Crystal record: Cd4Hg6Se4TeS5 (Pm)

This crystal was modelled from Cd2Hg3Se2Te3 (R3m; itself made from HgTe by substitution) by replacing 83.3% of the Te by S in an ordered pattern.

The geometry is from PBEsol (VASP, 450 eV cutoff) under symmetry constraints. Single-point runs followed with the hybrid HSE06 (VASP). Values from the machine-learned potential PET-OMat-S follow a separate relaxation.

Computing times, on virtual CPUs of a shared Intel Xeon server
Method | k-points | One run
PBEsol (VASP) | 5×3×1 | 7.6 min on 1 CPU
r2SCAN (VASP) | 5×3×1 | 3.2 min on 6 CPUs
HSE06 (VASP) | 3×2×1 | 3.5 min on 16 CPUs
sX-LDA (VASP) | 3×2×1 | 5.4 min on 16 CPUs
PET-OMat-S | n/a | under 1 s on 1 CPU
One run is the wall time to compute the 20-atom cell from scratch, at fixed geometry with those k-points, plus any analysis of its bands, orbitals and charges, which differs between methods.

Spin-orbit coupling is left out of the properties listed below, though the crystal holds Hg and Te. The formation energy's elemental references include the S8 molecule.

Property | PBEsol | HSE06 | PET-OMat-S
Band gap (eV) | 0.00 | 0.39 | n/a
Formation energy (eV/atom) | −0.310 | n/a | −0.315
Volume per atom (Å³) | 27.46 | n/a | 29.11
Bulk modulus (GPa) | n/a | n/a | 44

It has no band gap in PBEsol.

At 0 K, PET-OMat-S finds no imaginary vibration in a supercell of 40 atoms. Its PBEsol energy of mixing from Cd2Hg3Se2Te3 and Cd2Hg3Se2S3 in the R3m structure is +17 meV/atom.

The crystal is monoclinic (Pm). Its primitive cell in fractional coordinates:
a, b, c = 4.261, 7.397, 17.602 Å; α, β, γ = 98.07°, 90°, 90°
Se 0 0.0415 0.1489
Se 0.5 0.5559 0.1451
Se 0 0.2491 0.7523
Se 0.5 0.7513 0.745
Cd 0.5 0.9038 0.2076
Cd 0 0.3945 0.1906
Cd 0 0.822 0.4048
Cd 0.5 0.2816 0.4107
S 0.5 0.9499 0.3537
S 0 0.8558 0.5497
S 0.5 0.3486 0.5548
S 0.5 0.15 0.9526
S 0 0.6495 0.9466
Te 0 0.452 0.3505
Hg 0 0.9933 0.9954
Hg 0.5 0.501 0.9923
Hg 0 0.1999 0.6009
Hg 0.5 0.6988 0.591
Hg 0.5 0.0978 0.8071
Hg 0 0.6037 0.8004